Relaxed structures: SrGeMoO6

Biaxial strain was applied to SrGeMoO6 in the (11-20) plane. Positive strain is tensile. Indices refer to the conventional cell of the ordered crystal (P312). The atoms and the rest of the lattice relaxed, so that the only stress is the imposed one.

SrGeMoO6 (P312), -0.75% biaxial strain in the (11-20) plane, relaxed in PBE (GPAW):
{"group": "C2", "cell": {"a": 5.185, "b": 8.855, "c": 5.365, "beta": 90.43}, "sites": [["Ge", "2b", 0, 0.6659, 0.5], ["Mo", "2b", 0, 0.001, 0.5], ["O", "4c", 0.1119, 0.8328, 0.7019], ["O", "4c", 0.1938, 0.5265, 0.7005], ["O", "4c", 0.1958, 0.1403, 0.7008], ["Sr", "2a", 0, 0.3339, 0]]}

SrGeMoO6 (P312), -1.5% biaxial strain in the (11-20) plane, relaxed in PBE (GPAW):
{"group": "C2", "cell": {"a": 5.219, "b": 8.788, "c": 5.324, "beta": 90.88}, "sites": [["Ge", "2b", 0, 0.6651, 0.5], ["Mo", "2b", 0, 0.0021, 0.5], ["O", "4c", 0.111, 0.8327, 0.7042], ["O", "4c", 0.1949, 0.5258, 0.7013], ["O", "4c", 0.1972, 0.1406, 0.7018], ["Sr", "2a", 0, 0.3344, 0]]}

SrGeMoO6 (P312), -2.25% biaxial strain in the (11-20) plane, relaxed in PBE (GPAW):
{"group": "C2", "cell": {"a": 5.255, "b": 8.721, "c": 5.284, "beta": 91.34}, "sites": [["Ge", "2b", 0, 0.6643, 0.5], ["Mo", "2b", 0, 0.0031, 0.5], ["O", "4c", 0.11, 0.8327, 0.7067], ["O", "4c", 0.1961, 0.5251, 0.702], ["O", "4c", 0.1987, 0.1411, 0.7027], ["Sr", "2a", 0, 0.3348, 0]]}

SrGeMoO6 (P312), -2.25% biaxial strain in the (11-20) plane, other dimensions held, relaxed in PBE (GPAW):
{"group": "C2", "cell": {"a": 5.151, "b": 8.721, "c": 5.284, "beta": 90.0}, "sites": [["Ge", "2b", 0, 0.3346, 0.5], ["Mo", "2b", 0, 0.9986, 0.5], ["O", "4c", 0.1112, 0.1675, 0.2941], ["O", "4c", 0.192, 0.4739, 0.2959], ["O", "4c", 0.1951, 0.8589, 0.296], ["Sr", "2a", 0, 0.6662, 0]]}
